Relaxed structures: CaPdF6

In CaPdF6, every Ca atom was replaced by Mg, Sr or Ba. Each began in the structure of CaPdF6, and the atoms and the lattice relaxed within its symmetry.

CaPdF6 (Fm-3m), relaxed in HSE06 (VASP):
{"group": "Fm-3m", "cell": {"a": 8.299}, "sites": [["Ca", "4a", 0, 0, 0], ["F", "24e", 0, 0, 0.2715], ["Pd", "4b", 0, 0, 0.5]]}

CaPdF6 (Fm-3m), relaxed in PBEsol (VASP):
{"group": "Fm-3m", "cell": {"a": 8.263}, "sites": [["Ca", "4a", 0, 0, 0], ["F", "24e", 0, 0, 0.2695], ["Pd", "4b", 0, 0, 0.5]]}

CaPdF6 (Fm-3m), relaxed in WC (GPAW):
{"group": "Fm-3m", "cell": {"a": 8.263}, "sites": [["Ca", "4a", 0, 0, 0], ["F", "24e", 0, 0, 0.2689], ["Pd", "4b", 0, 0, 0.5]]}

MgPdF6 (Fm-3m), unstable to distortion according to a learned potential, relaxed in PBEsol (VASP):
{"group": "Fm-3m", "cell": {"a": 7.752}, "sites": [["F", "24e", 0, 0, 0.2547], ["Mg", "4a", 0, 0, 0], ["Pd", "4b", 0, 0, 0.5]]}

MgPdF6 (Fm-3m), unstable to distortion according to a learned potential, relaxed in r2SCAN (VASP):
{"group": "Fm-3m", "cell": {"a": 7.74}, "sites": [["F", "24e", 0, 0, 0.2538], ["Mg", "4a", 0, 0, 0], ["Pd", "4b", 0, 0, 0.5]]}

SrPdF6 (Fm-3m), relaxed in HSE06 (VASP):
{"group": "Fm-3m", "cell": {"a": 8.607}, "sites": [["F", "24e", 0, 0, 0.2794], ["Pd", "4b", 0, 0, 0.5], ["Sr", "4a", 0, 0, 0]]}

SrPdF6 (Fm-3m), relaxed in PBEsol (VASP):
{"group": "Fm-3m", "cell": {"a": 8.569}, "sites": [["F", "24e", 0, 0, 0.2774], ["Pd", "4b", 0, 0, 0.5], ["Sr", "4a", 0, 0, 0]]}

BaPdF6 (Fm-3m), relaxed in HSE06 (VASP):
{"group": "Fm-3m", "cell": {"a": 8.929}, "sites": [["Ba", "4a", 0, 0, 0], ["F", "24e", 0, 0, 0.2871], ["Pd", "4b", 0, 0, 0.5]]}

BaPdF6 (Fm-3m), relaxed in PBEsol (VASP):
{"group": "Fm-3m", "cell": {"a": 8.867}, "sites": [["Ba", "4a", 0, 0, 0], ["F", "24e", 0, 0, 0.2845], ["Pd", "4b", 0, 0, 0.5]]}

BaPdF6 (Fm-3m), relaxed in WC (GPAW):
{"group": "Fm-3m", "cell": {"a": 8.902}, "sites": [["Ba", "4a", 0, 0, 0], ["F", "24e", 0, 0, 0.2848], ["Pd", "4b", 0, 0, 0.5]]}

SrPdF6 (Fm-3m), held on the lattice of CaPdF6, relaxed in HSE06 (VASP):
{"group": "Fm-3m", "cell": {"a": 8.299}, "sites": [["F", "24e", 0, 0, 0.275], ["Pd", "4b", 0, 0, 0.5], ["Sr", "4a", 0, 0, 0]]}

SrPdF6 (Fm-3m), held on the lattice of CaPdF6, relaxed in PBEsol (VASP):
{"group": "Fm-3m", "cell": {"a": 8.263}, "sites": [["F", "24e", 0, 0, 0.2732], ["Pd", "4b", 0, 0, 0.5], ["Sr", "4a", 0, 0, 0]]}

SrPdF6 (Fm-3m), held on the lattice of CaPdF6, relaxed in r2SCAN (VASP):
{"group": "Fm-3m", "cell": {"a": 8.297}, "sites": [["F", "24e", 0, 0, 0.2738], ["Pd", "4b", 0, 0, 0.5], ["Sr", "4a", 0, 0, 0]]}
